Relaxed structures: FeCo2Ge

In FeCo2Ge, one Co atom in 16 was replaced by Zn or Rh. All runs used one cell of 32 atoms, in which the atoms and the lattice relaxed.

Zn substituting for Co in FeCo2Ge (Fm-3m), 1 in 16, spin-polarized, relaxed in r2SCAN (VASP):
{"group": "F-43m", "cell": {"a": 11.456}, "sites": [["Co", "4b", 0, 0, 0.5], ["Co", "4c", 0.25, 0.25, 0.25], ["Co", "4d", 0.25, 0.25, 0.75], ["Co", "24f", 0, 0, 0.2489], ["Co", "24g", 0.0001, 0.25, 0.75], ["Fe", "16e", 0.1243, 0.1243, 0.6243], ["Fe", "16e", 0.1268, 0.1268, 0.1268], ["Ge", "16e", 0.1248, 0.1248, 0.3752], ["Ge", "16e", 0.1281, 0.1281, 0.8719], ["Zn", "4a", 0, 0, 0]]}

Zn substituting for Co in FeCo2Ge (Fm-3m), 1 in 16, spin-polarized, relaxed in PBEsol (GPAW):
{"group": "F-43m", "cell": {"a": 11.371}, "sites": [["Co", "4b", 0, 0, 0.5], ["Co", "4c", 0.25, 0.25, 0.25], ["Co", "4d", 0.25, 0.25, 0.75], ["Co", "24f", 0, 0, 0.2484], ["Co", "24g", 0.0004, 0.25, 0.75], ["Fe", "16e", 0.1237, 0.1237, 0.6237], ["Fe", "16e", 0.1269, 0.1269, 0.1269], ["Ge", "16e", 0.1247, 0.1247, 0.3753], ["Ge", "16e", 0.1285, 0.1285, 0.8715], ["Zn", "4a", 0, 0, 0]]}

Rh substituting for Co in FeCo2Ge (Fm-3m), 1 in 16, spin-polarized, relaxed in r2SCAN (VASP):
{"group": "F-43m", "cell": {"a": 11.46}, "sites": [["Co", "4b", 0, 0, 0.5], ["Co", "4c", 0.25, 0.25, 0.25], ["Co", "4d", 0.25, 0.25, 0.75], ["Co", "24f", 0, 0, 0.2504], ["Co", "24g", 0.0001, 0.25, 0.25], ["Fe", "16e", 0.1248, 0.1248, 0.6248], ["Fe", "16e", 0.1283, 0.1283, 0.1283], ["Ge", "16e", 0.1243, 0.1243, 0.3757], ["Ge", "16e", 0.1271, 0.1271, 0.8729], ["Rh", "4a", 0, 0, 0]]}

Rh substituting for Co in FeCo2Ge (Fm-3m), 1 in 16, spin-polarized, relaxed in PBEsol (GPAW):
{"group": "F-43m", "cell": {"a": 11.377}, "sites": [["Co", "4b", 0, 0, 0.5], ["Co", "4c", 0.25, 0.25, 0.25], ["Co", "4d", 0.25, 0.25, 0.75], ["Co", "24f", 0, 0, 0.2495], ["Co", "24g", 0.0004, 0.25, 0.75], ["Fe", "16e", 0.1245, 0.1245, 0.6245], ["Fe", "16e", 0.129, 0.129, 0.129], ["Ge", "16e", 0.1243, 0.1243, 0.3757], ["Ge", "16e", 0.1274, 0.1274, 0.8726], ["Rh", "4a", 0, 0, 0]]}
